Relaxed structures: Zr5In

Films of Zr5In with (010) faces were cut to different thicknesses. Each has the bulk's composition, and bare surfaces. The in-plane lattice was held at the bulk's, and all atoms relaxed.

Zr5In (Cmmm), relaxed in r2SCAN:
{"group": "Cmmm", "cell": {"a": 4.473, "b": 13.769, "c": 4.436}, "sites": [["In", "2c", 0, 0.5, 0.5], ["Zr", "2a", 0, 0, 0], ["Zr", "4i", 0, 0.334, 0], ["Zr", "4j", 0, 0.1661, 0.5]]}

The (010) surface of Zr5In (Cmmm), 6.8 Å film, relaxed in r2SCAN:
6
Lattice="4.4359 0 0 0 4.4732 0 0 0 17.5196" pbc="T T F"
Zr 0 0 6.582
Zr 2.218 2.237 6.587
In 2.218 0 8.76
Zr 0 2.237 8.76
Zr 0 0 10.938
Zr 2.218 2.237 10.933

The (010) surface of Zr5In (Cmmm), 6.8 Å film, relaxed in PBEsol:
6
Lattice="4.3717 0 0 0 4.4084 0 0 0 17.5196" pbc="T T F"
Zr 0 0 6.609
Zr 2.186 2.204 6.612
In 2.186 0 8.76
Zr 0 2.204 8.76
Zr 0 0 10.91
Zr 2.186 2.204 10.907

The (010) surface of Zr5In (Cmmm), 13.6 Å film, relaxed in r2SCAN:
12
Lattice="4.4359 0 0 0 4.4732 0 0 0 24.3298" pbc="T T F"
Zr 0 0 6.547
Zr 2.218 2.237 6.544
In 2.218 0 8.73
Zr 0 2.237 8.673
Zr 0 0 11.018
Zr 2.218 2.237 11.007
Zr 2.218 0 13.323
Zr 0 2.237 13.312
In 2.218 2.237 15.6
Zr 0 0 15.657
Zr 2.218 0 17.786
Zr 0 2.237 17.783

The (010) surface of Zr5In (Cmmm), 13.6 Å film, relaxed in PBEsol:
12
Lattice="4.3717 0 0 0 4.4084 0 0 0 24.3298" pbc="T T F"
Zr 0 0 6.613
Zr 2.186 2.204 6.611
Zr 0 2.204 8.722
In 2.186 0 8.773
Zr 0 0 11.028
Zr 2.186 2.204 11.015
Zr 2.186 0 13.315
Zr 0 2.204 13.302
Zr 0 0 15.608
In 2.186 2.204 15.557
Zr 2.186 0 17.719
Zr 0 2.204 17.717

The (010) surface of Zr5In (Cmmm), 20.4 Å film, relaxed in r2SCAN:
18
Lattice="4.4359 0 0 0 4.4732 0 0 0 31.1401" pbc="T T F"
Zr 0 0 6.514
Zr 2.218 2.237 6.51
Zr 0 2.237 8.637
In 2.218 0 8.696
Zr 0 0 10.981
Zr 2.218 2.237 10.984
Zr 2.218 0 13.302
Zr 0 2.237 13.283
Zr 0 0 15.57
In 2.218 2.237 15.57
Zr 2.218 0 17.838
Zr 0 2.237 17.857
Zr 0 0 20.159
Zr 2.218 2.237 20.156
In 2.218 0 22.444
Zr 0 2.237 22.503
Zr 0 0 24.626
Zr 2.218 2.237 24.63

The (010) surface of Zr5In (Cmmm), 20.4 Å film, relaxed in PBEsol:
18
Lattice="4.3717 0 0 0 4.4084 0 0 0 31.1401" pbc="T T F"
Zr 0 0 6.617
Zr 2.186 2.204 6.614
Zr 0 2.204 8.725
In 2.186 0 8.776
Zr 0 0 11.025
Zr 2.186 2.204 11.029
Zr 2.186 0 13.333
Zr 0 2.204 13.307
Zr 0 0 15.57
In 2.186 2.204 15.57
Zr 2.186 0 17.807
Zr 0 2.204 17.833
Zr 0 0 20.115
Zr 2.186 2.204 20.111
In 2.186 0 22.364
Zr 0 2.204 22.415
Zr 0 0 24.523
Zr 2.186 2.204 24.526
